Crystal record: KNi3F7 (Imma)

The starting structure is that of NaCu3F7 (C2/c), with Cu replaced by Ni, and Na replaced by K.

Method
VASP relaxed the atoms and the lattice in PBE+U, with PBE PAW potentials (F, K_sv, Ni_pv), a 520 eV cutoff, Gaussian smearing of 0.05 eV, U = 6.2 eV on Ni d and 4×4×4 k-points along the computed cell's own vectors. r2SCAN was run once at that geometry, with no U, from the same starting spins. The spins are collinear and spin–orbit coupling is left out, so no moment has an orbital part. An atom's moment is the part within a sphere round it, so the atoms' moments needn't add up to the cell's. In a test, such moments on V to Ni lay typically 0.2 to 0.4 μB from measured ordered moments. In a test, a search of spin orders like the one below ended with antiparallel spins for three in four known antiferromagnets, and with parallel ones for seven in eight ferromagnets.

Computing times, on virtual CPUs of a shared server
Method | k-points | Work | Runs | Total CPU time
PBE+U (VASP) | 4×4×4 | 1 cell of 22 atoms, relaxed | 6 | 7 h
r2SCAN (VASP) | 4×4×4 | 1 cell of 22 atoms, fixed geometry | 1 | 2.5 h
A total includes any relaxation, mostly from another method's geometry, and further runs for band edges, spin states, other properties or references, whose cells and meshes can differ.

A machine-learned potential finds that the relaxed structure, once disturbed, distorts and gains about 15 meV per atom or more. The PBE+U formation energy is against the pure elements, each relaxed by the same method but with no U on Ni. It includes the fitted corrections of Wang et al. (2021) that the Materials Project uses: −0.462 eV for each F and −2.541 eV for each Ni. In a test on known compounds, such values lay typically 0.05 eV per atom from measured enthalpies, and over 0.18 in one case of ten. It doesn't show whether the crystal is stable against other compounds.

Structure
The crystal is orthorhombic (Imma). Its 22-atom cell in extended XYZ format, in Å:
22
Lattice="6.4711 -3.678 0.005 6.4711 3.678 0.005 -3.7788 0 5.8794" pbc="T T T"
F 5.526 -2.949 1.475
F 3.637 2.949 4.415
F 3.857 -0.06 0.402
F 7.195 -0.06 2.548
F 5.306 0.06 5.487
F 1.968 0.06 3.342
F 7.655 2.254 0.959
F 3.398 2.254 1.991
F 1.333 2.254 5.204
F 5.941 2.254 3.626
F 7.831 -2.254 0.686
F 3.222 -2.254 2.264
F 5.766 -2.254 3.899
F 1.508 -2.254 4.93
K 6.471 0 0.005
K 4.582 0 2.945
Ni 1.346 -1.839 2.942
Ni 3.236 1.839 0.003
Ni -1.889 0 2.94
Ni 0 0 0
Ni 1.346 1.839 2.942
Ni 3.236 -1.839 0.003

Spin moments in μB, in the same order of atoms:
PBE+U: 0.00 0.00 0.00 0.00 0.00 0.00 −0.02 0.03 −0.02 0.03 −0.02 0.03 0.03 −0.02 0.00 0.00 1.84 1.84 1.83 −1.83 −1.85 −1.85
r2SCAN: 0.00 0.00 0.00 0.00 0.00 0.00 −0.03 0.04 −0.03 0.04 −0.03 0.04 0.04 −0.03 0.00 0.00 1.75 1.75 1.75 −1.75 −1.77 −1.77

Results
Property | Method and value
Net spin moment of the 22-atom cell | PBE+U gives 0.00 μB, r2SCAN gives 0.01 μB
Formation energy | PBE+U gives −2.417 eV/atom
Volume | PBE+U gives 12.73 Å³ per atom

In PBE+U the state given has antiparallel spins that cancel, and a gap at the computed k-points. Its spins started with sizes of 3 μB on Ni. The crystal was first relaxed from a start with parallel spins, and two other patterns of signs were then tried at that geometry. The lower lay 8 meV per atom of Ni below the first state, so it was relaxed in its turn and is the one given. The first had parallel spins, with a net moment of 12.00 μB for this cell. So small a difference leaves the true order open. The relaxation kept the symmetry of the atoms and their starting spins. Any distortions of under 0.02 Å were then averaged out. The crystal started in the space group C2/c and ended in Imma. That change may belong to this one state at 0 K, and need not be seen in a sample.